Relaxed structures: MnFe2Pt2Ni7

The amount of Cu in MnFe2Pt2Ni7 was varied, by putting it in place of one Fe atom (next to 12 Ni) in cells of 48 and 24 atoms. In each cell the atoms and the lattice relaxed.

Cu substituting for Fe (next to 12 Ni) in MnFe2Pt2Ni7 (Pmm2), 12.5% Cu, spin-polarized, relaxed in PBE:
{"group": "Fmm2", "cell": {"a": 7.35, "b": 14.584, "c": 21.713}, "sites": [["Cu", "4a", 0, 0, 0.9971], ["Fe", "4a", 0, 0, 0.3409], ["Fe", "4a", 0, 0, 0.498], ["Fe", "4a", 0, 0, 0.8408], ["Fe", "8c", 0, 0.2491, 0.498], ["Fe", "8c", 0, 0.2493, 0.8405], ["Mn", "4a", 0, 0, 0.162], ["Mn", "4a", 0, 0, 0.6615], ["Mn", "8c", 0, 0.2497, 0.162], ["Ni", "8b", 0.25, 0.25, 0.0753], ["Ni", "8b", 0.25, 0.25, 0.2561], ["Ni", "8b", 0.25, 0.25, 0.4186], ["Ni", "8c", 0, 0.1251, 0.5754], ["Ni", "8c", 0, 0.1254, 0.4186], ["Ni", "8c", 0, 0.1264, 0.0754], ["Ni", "8c", 0, 0.1265, 0.9187], ["Ni", "8d", 0.2471, 0, 0.4185], ["Ni", "8d", 0.2478, 0, 0.5754], ["Ni", "8d", 0.2498, 0, 0.7561], ["Ni", "16e", 0.248, 0.1259, 0.4972], ["Ni", "16e", 0.25, 0.125, 0.3401], ["Pt", "8c", 0, 0.1248, 0.7561], ["Pt", "8c", 0, 0.1248, 0.2562], ["Pt", "16e", 0.25, 0.1249, 0.6621]]}

Cu substituting for Fe (next to 12 Ni) in MnFe2Pt2Ni7 (Pmm2), 25% Cu, spin-polarized, relaxed in PBE:
24
Lattice="-3.6807 3.6447 0 3.6807 3.6447 0 0 -3.6447 -10.8371" pbc="T T T"
Fe 0 0 -10.797
Ni -1.84 1.822 -10.777
Ni 1.84 1.822 -10.777
Cu 0 3.645 -10.775
Ni 0 -1.809 -9.072
Ni -1.826 0 -9.071
Ni 1.826 0 -9.071
Ni 0 1.809 -9.072
Fe 0 0 -7.404
Ni -1.84 1.822 -7.371
Ni 1.84 1.822 -7.371
Fe 0 3.645 -7.384
Pt 0 -1.823 -5.55
Pt 0 1.823 -5.55
Ni -1.841 0 -5.549
Ni 1.841 0 -5.549
Mn 0 0 -3.514
Pt -1.84 1.822 -3.514
Pt 1.84 1.822 -3.514
Mn 0 3.645 -3.486
Ni 0 1.834 -1.638
Ni -1.827 3.645 -1.636
Ni 1.827 3.645 -1.636
Ni 0 5.455 -1.638
